Relaxed structures: GeSi3

Biaxial strain was applied to GeSi3 in the (001) plane. Positive strain is tensile. The atoms and the rest of the lattice relaxed, so that the only stress is the imposed one.

GeSi3 (Pmn21), relaxed in PBEsol (VASP):
{"group": "Pmn2_1", "cell": {"a": 3.882, "b": 7.766, "c": 5.477}, "sites": [["Ge", "2a", 0, 0.873, 0.4997], ["Si", "2a", 0, 0.1285, 0.7451], ["Si", "2a", 0, 0.3769, 0.5003], ["Si", "2a", 0, 0.6214, 0.7548]]}

GeSi3 (Pmn21), relaxed in LDA (GPAW):
{"group": "Pmn2_1", "cell": {"a": 3.862, "b": 7.727, "c": 5.45}, "sites": [["Ge", "2a", 0, 0.8729, 0.4998], ["Si", "2a", 0, 0.1286, 0.7449], ["Si", "2a", 0, 0.377, 0.5003], ["Si", "2a", 0, 0.6212, 0.755]]}

GeSi3 (Pmn21), -1.5% biaxial strain in the (001) plane, relaxed in PBEsol (VASP):
{"group": "Pmn2_1", "cell": {"a": 3.823, "b": 7.65, "c": 5.542}, "sites": [["Ge", "2a", 0, 0.873, 0.4998], ["Si", "2a", 0, 0.1285, 0.7453], ["Si", "2a", 0, 0.3769, 0.5003], ["Si", "2a", 0, 0.6214, 0.7547]]}

GeSi3 (Pmn21), -1.5% biaxial strain in the (001) plane, relaxed in LDA (CP2K):
{"group": "Pmn2_1", "cell": {"a": 3.787, "b": 7.578, "c": 5.488}, "sites": [["Ge", "2a", 0, 0.8732, 0.4997], ["Si", "2a", 0, 0.1281, 0.7458], ["Si", "2a", 0, 0.3767, 0.5004], ["Si", "2a", 0, 0.6217, 0.7542]]}

GeSi3 (Pmn21), -0.75% biaxial strain in the (001) plane, relaxed in PBEsol (VASP):
{"group": "Pmn2_1", "cell": {"a": 3.852, "b": 7.708, "c": 5.51}, "sites": [["Ge", "2a", 0, 0.873, 0.4998], ["Si", "2a", 0, 0.1285, 0.7452], ["Si", "2a", 0, 0.3769, 0.5003], ["Si", "2a", 0, 0.6214, 0.7547]]}

GeSi3 (Pmn21), -0.75% biaxial strain in the (001) plane, relaxed in LDA (CP2K):
{"group": "Pmn2_1", "cell": {"a": 3.816, "b": 7.636, "c": 5.457}, "sites": [["Ge", "2a", 0, 0.8732, 0.4997], ["Si", "2a", 0, 0.1281, 0.7457], ["Si", "2a", 0, 0.3766, 0.5004], ["Si", "2a", 0, 0.6217, 0.7542]]}

GeSi3 (Pmn21), +0.75% biaxial strain in the (001) plane, relaxed in PBEsol (VASP):
{"group": "Pmn2_1", "cell": {"a": 3.911, "b": 7.825, "c": 5.445}, "sites": [["Ge", "2a", 0, 0.8731, 0.4997], ["Si", "2a", 0, 0.1285, 0.7451], ["Si", "2a", 0, 0.3769, 0.5004], ["Si", "2a", 0, 0.6214, 0.7548]]}

GeSi3 (Pmn21), +0.75% biaxial strain in the (001) plane, relaxed in LDA (CP2K):
{"group": "Pmn2_1", "cell": {"a": 3.874, "b": 7.751, "c": 5.396}, "sites": [["Ge", "2a", 0, 0.8732, 0.4996], ["Si", "2a", 0, 0.1281, 0.7456], ["Si", "2a", 0, 0.3766, 0.5005], ["Si", "2a", 0, 0.6217, 0.7544]]}

GeSi3 (Pmn21), +1.5% biaxial strain in the (001) plane, relaxed in PBEsol (VASP):
{"group": "Pmn2_1", "cell": {"a": 3.94, "b": 7.883, "c": 5.412}, "sites": [["Ge", "2a", 0, 0.8731, 0.4997], ["Si", "2a", 0, 0.1285, 0.745], ["Si", "2a", 0, 0.3769, 0.5004], ["Si", "2a", 0, 0.6214, 0.7549]]}

GeSi3 (Pmn21), +1.5% biaxial strain in the (001) plane, relaxed in LDA (GPAW):
{"group": "Pmn2_1", "cell": {"a": 3.92, "b": 7.843, "c": 5.384}, "sites": [["Ge", "2a", 0, 0.873, 0.4997], ["Si", "2a", 0, 0.1286, 0.7448], ["Si", "2a", 0, 0.3769, 0.5004], ["Si", "2a", 0, 0.6212, 0.7551]]}

GeSi3 (Pmn21), +1.5% biaxial strain in the (001) plane, relaxed in r2SCAN (VASP):
{"group": "Pmn2_1", "cell": {"a": 3.942, "b": 7.887, "c": 5.425}, "sites": [["Ge", "2a", 0, 0.8731, 0.4996], ["Si", "2a", 0, 0.1285, 0.7451], ["Si", "2a", 0, 0.3768, 0.5004], ["Si", "2a", 0, 0.6213, 0.7549]]}

GeSi3 (Pmn21), +1.5% biaxial strain in the (001) plane, other dimensions held, relaxed in PBEsol (VASP):
{"group": "Pmn2_1", "cell": {"a": 3.94, "b": 7.883, "c": 5.477}, "sites": [["Ge", "2a", 0, 0.8731, 0.4996], ["Si", "2a", 0, 0.1286, 0.7451], ["Si", "2a", 0, 0.3769, 0.5004], ["Si", "2a", 0, 0.6213, 0.7549]]}

GeSi3 (Pmn21), +1.5% biaxial strain in the (001) plane, other dimensions held, relaxed in LDA (CP2K):
{"group": "Pmn2_1", "cell": {"a": 3.903, "b": 7.809, "c": 5.427}, "sites": [["Ge", "2a", 0, 0.8732, 0.4995], ["Si", "2a", 0, 0.1282, 0.7455], ["Si", "2a", 0, 0.3766, 0.5005], ["Si", "2a", 0, 0.6217, 0.7544]]}
